Relaxed structures: WN

One point defect at a time was put into strained WN: N vacancy; B interstitial. The perfect cell has 36 atoms. Its lattice was held, and the atoms relaxed.

WN (P3m1), under +1% of biaxial strain in the (0001) plane, relaxed in PBEsol (GPAW):
{"group": "P3m1", "cell": {"a": 2.876, "c": 2.849}, "sites": [["N", "1c", "2/3", "1/3", 0.9998], ["W", "1a", 0, 0, 0.5002]]}

A neutral N vacancy in WN (P3m1), under +1% of biaxial strain in the (0001) plane, 36-atom cell, relaxed in PBEsol (GPAW):
{"group": "R3m", "cell": {"a": 8.627, "c": 17.094}, "sites": [["N", "3a", 0, 0, 0.1103], ["N", "3a", 0, 0, 0.2789], ["N", "3a", 0, 0, 0.4471], ["N", "3a", 0, 0, 0.6147], ["N", "3a", 0, 0, 0.9415], ["N", "18c", 0.0001, 0.3354, 0.1108], ["N", "18c", 0.0005, 0.3322, 0.9442], ["W", "9b", 0.2194, 0.1097, 0.8595], ["W", "9b", 0.2204, 0.1102, 0.6957], ["W", "9b", 0.2207, 0.1103, 0.3614], ["W", "9b", 0.2213, 0.4427, 0.8608], ["W", "9b", 0.2217, 0.4434, 0.6941], ["W", "9b", 0.2221, 0.4442, 0.195]]}

A neutral B interstitial in WN (P3m1), under +1% of biaxial strain in the (0001) plane, 36-atom cell, relaxed in PBEsol (GPAW):
{"group": "R3m", "cell": {"a": 8.627, "c": 17.094}, "sites": [["B", "3a", 0, 0, 0.9052], ["N", "3a", 0, 0, 0.1223], ["N", "3a", 0, 0, 0.2776], ["N", "3a", 0, 0, 0.4406], ["N", "3a", 0, 0, 0.6044], ["N", "3a", 0, 0, 0.7618], ["N", "3a", 0, 0, 0.9846], ["N", "18c", 0.0019, 0.3347, 0.6043], ["N", "18c", 0.005, 0.3347, 0.1043], ["W", "9b", 0.2127, 0.4253, 0.5152], ["W", "9b", 0.2146, 0.4292, 0.696], ["W", "9b", 0.22, 0.11, 0.3562], ["W", "9b", 0.2204, 0.4408, 0.1892], ["W", "9b", 0.2207, 0.4413, 0.3529], ["W", "9b", 0.2214, 0.4428, 0.8579]]}
